Monoclinic Ga3Al2Bi3Sb2 from first principles

This crystal was derived from Ga3Al2Sb5 (C2; itself made from GaSb by substitution) by replacing 60% of the Sb by Bi in an ordered pattern.

How was it computed?
r2SCAN: meta-GGA DFT (our DFT code), gave the structure
PBEsol: plane-wave DFT (our DFT code), relaxed for itself
PET-OMat-S: machine-learned potential, relaxed for itself
TASK: meta-GGA DFT (VASP), at the r2SCAN geometry

Computing times, on virtual CPUs of a shared AMD EPYC server
Method | k-points | One run
r2SCAN (our DFT code) | 6×6×6 | 2.4 min on 2 CPUs
PBEsol (our DFT code) | 6×6×6 | 2.4 min on 1 CPU
TASK (VASP) | 6×6×6 | not given
r2SCAN+D4 (our DFT code) | 6×6×6 | 2 min on 1 CPU
HSE06 (our DFT code) | 6×6×6 | 95 s on 12 CPUs
CAM-B3LYP (VASP) | 3×3×3 | not given
PET-OMat-S | n/a | under 1 s on 1 CPU
One run is the wall time to compute the 10-atom cell from scratch, at fixed geometry with those k-points, plus any analysis of its bands, orbitals and charges, which differs between methods. Semilocal runs correct the energies, forces and stresses of CAM-B3LYP (VASP) for a coarse k-mesh, and a single run's time leaves them out.

Spin-orbit coupling is left out of the properties listed below, though the crystal holds Bi and Sb. TASK is a meta-GGA for band gaps, whose exchange depends strongly on the kinetic energy density, with LDA correlation.

Where are the atoms?
Monoclinic, C2 (No. 5), with a = 14.020 Å, b = 6.274 Å, c = 9.918 Å, β = 135.0°
Al 4c (0.2017, 0.094, 0.106)
Ga 4c (0.1059, 0.600, 0.308), 2b (0, 0.112, 1/2)
Bi 2a (0, 0.353, 0), 4c (0.4021, 0.350, 0.204)
Sb 4c (0.1995, 0.349, 0.597)

What does the calculation predict?
Property | Method and value
Band gap (eV) | r2SCAN gives 0.00, PBEsol gives 0.00, TASK gives 0.28
Formation energy (eV/atom) | r2SCAN gives −0.099, PBEsol gives 0.005, PET-OMat-S gives −0.007
Volume per atom (Å³) | r2SCAN gives 30.86, PBEsol gives 30.56, PET-OMat-S gives 32.19
Bulk modulus (GPa) | PET-OMat-S gives 40

It has no band gap in r2SCAN.

What is known of its stability?
At 0 K, r2SCAN finds no imaginary vibration at the zone centre. Its r2SCAN energy of mixing from Ga3Al2Sb5 and Ga3Al2Bi5 in the C2 structure is +7 meV/atom.